Computed properties of Fe3Co3Ni2 (Immm)

The starting structure is a calculated one from the Alexandria database (agm005578004).

The geometry is from PBEsol (our DFT code, 420 eV cutoff) under symmetry constraints. Single-point runs followed with TASK (VASP). Values from the hybrid HSE06 (our DFT code) follow a separate relaxation.

Computing times, on virtual CPUs of a shared AMD EPYC server
Method | k-points | One run
PBEsol (our DFT code) | 12×12×12 | 2.3 min on 2 CPUs
TASK (VASP) | 12×12×12 | not given
r2SCAN (our DFT code) | 12×12×12 | 1.9 min on 2 CPUs
HSE06 (our DFT code) | 10×10×10 | 1.7 min on 16 CPUs
PBEsol+DMFT (w2dynamics) | 12×12×12 | not given
One run is the wall time to compute the 8-atom cell from scratch, at fixed geometry with those k-points, plus any analysis of its bands, orbitals and charges, which differs between methods. DMFT's k-points and times are for primitive cells, which can have fewer atoms, and one run covers its bands and all the iterations of its loop.

HSE06 tends to make a metal's bands too wide and its moments too large, so a GGA is often nearer to measurement. TASK is a meta-GGA for band gaps, whose exchange depends strongly on the kinetic energy density, with LDA correlation. The density of states is a broadened average over interpolated bands, and can be 20% or more from the value at the Fermi level itself. Bulk Fe3Co3Ni2 was computed with parallel spins. At its relaxed geometry under PBEsol, the lower of two antiparallel starts ends about 30 meV per magnetic atom higher, and no other order was tried.

data_Fe3Co3Ni2
_symmetry_space_group_name_H-M 'Immm'
_symmetry_Int_Tables_number 71
_cell_length_a 2.96
_cell_length_b 3.826
_cell_length_c 15.312
_cell_angle_alpha 90
_cell_angle_beta 90
_cell_angle_gamma 90
loop_
_atom_site_label
_atom_site_fract_x
_atom_site_fract_y
_atom_site_fract_z
Fe1 0 0 0
Fe2 0 0.5 0.1283
Co1 0 0 0.5
Co2 0.5 0 0.1253
Ni1 0 0 0.2507

At 0 K, PBEsol finds no imaginary vibration at the zone centre.

Property | PBEsol | HSE06 | TASK
Formation energy (eV/atom) | −0.002 | −0.326 | n/a
Spin moment per atom (μB) | 1.80 | 2.05 | 1.95
Volume per atom (Å³) | 10.84 | 11.61 | n/a
Bulk modulus (GPa) | 223 | n/a | n/a
Density of states at E_F (states/eV per atom) | 0.64 | 0.20 | 0.45
Shear modulus (GPa) | 78 | n/a | n/a

It has no band gap in PBEsol, and the states at the Fermi level are mainly Fe d, Co d and Ni d. It has none in HSE06 either. The machine-learned potential SevenNet-0 has no result, as it relaxes the parent to another structure. The force field MEAM has no result, as it relaxes the crystal to another structure. Dynamical mean-field theory (PBEsol+DMFT in w2dynamics; U = 7.3 eV and J = 0.88 eV on Co d; U = 6.6 eV and J = 0.82 eV on Fe d; U = 8.5 eV and J = 0.93 eV on Ni d) describes the paramagnet at 600 K. Such results depend on U and J. The paramagnet is a bad metal, in which d electrons of Fe scatter too strongly to form quasiparticles, so it has no mass enhancement. It has unscreened d moments of up to 2.3 μB.